Relaxed structures: RuAl2

In RuAl2, one Al atom in 16 was replaced by Ga or Ge. All runs used one cell of 24 atoms, in which the atoms and the lattice relaxed.

Ge substituting for Al in RuAl2 (P4/mmm), 1 in 16, relaxed in PBEsol (VASP):
{"group": "Immm", "cell": {"a": 8.35, "b": 8.378, "c": 11.349}, "sites": [["Al", "2b", 0, 0.5, 0.5], ["Al", "2c", 0, 0, 0.5], ["Al", "2d", 0, 0.5, 0], ["Al", "4i", 0, 0, 0.2538], ["Al", "4j", 0, 0.5, 0.2524], ["Al", "8k", 0.25, 0.25, 0.25], ["Al", "8n", 0.2483, 0.2479, 0.5], ["Ge", "2a", 0, 0, 0], ["Ru", "8m", 0.2451, 0, 0.1238], ["Ru", "8m", 0.2488, 0.5, 0.1255]]}
